Relaxed structures: Ge2SbGaTe5

Biaxial strain was applied to Ge2SbGaTe5 in the (0001) plane. Positive strain is tensile. Indices refer to the conventional cell of the ordered crystal (P3m1). The atoms and the rest of the lattice relaxed, so that the only stress is the imposed one.

Ge2SbGaTe5 (P3m1), -3% biaxial strain in the (0001) plane, relaxed in rev-vdW-DF2 (Quantum ESPRESSO):
{"group": "P3m1", "cell": {"a": 4.069, "c": 17.237}, "sites": [["Ga", "1a", 0, 0, 0.3235], ["Ge", "1b", "1/3", "2/3", 0.9021], ["Ge", "1c", "2/3", "1/3", 0.111], ["Sb", "1a", 0, 0, 0.6763], ["Te", "1a", 0, 0, 0.004], ["Te", "1b", "1/3", "2/3", 0.2083], ["Te", "1b", "1/3", "2/3", 0.57], ["Te", "1c", "2/3", "1/3", 0.4058], ["Te", "1c", "2/3", "1/3", 0.7989]]}
